Relaxed structures: NaCrO2

In NaCrO2, every Na atom was replaced by Li or Au. Each began in the structure of NaCrO2, and the atoms and the lattice relaxed within its symmetry.

NaCrO2 (C2/m), spin-polarized, relaxed in LDA:
{"group": "C2/m", "cell": {"a": 4.939, "b": 2.941, "c": 5.507, "beta": 108.18}, "sites": [["Cr", "2a", 0, 0, 0], ["Na", "2d", 0, 0.5, 0.5], ["O", "4i", 0.2316, 0.5, 0.2013]]}

LiCrO2 (C2/m), spin-polarized, relaxed in LDA:
{"group": "C2/m", "cell": {"a": 4.74, "b": 2.867, "c": 5.009, "beta": 108.75}, "sites": [["Cr", "2a", 0, 0, 0], ["Li", "2d", 0, 0.5, 0.5], ["O", "4i", 0.2376, 0.5, 0.2325]]}

AuCrO2 (C2/m), spin-polarized, relaxed in LDA:
{"group": "C2/m", "cell": {"a": 4.898, "b": 2.937, "c": 6.372, "beta": 103.77}, "sites": [["Au", "2d", 0, 0.5, 0.5], ["Cr", "2a", 0, 0, 0], ["O", "4i", 0.1092, 0.5, 0.8356]]}
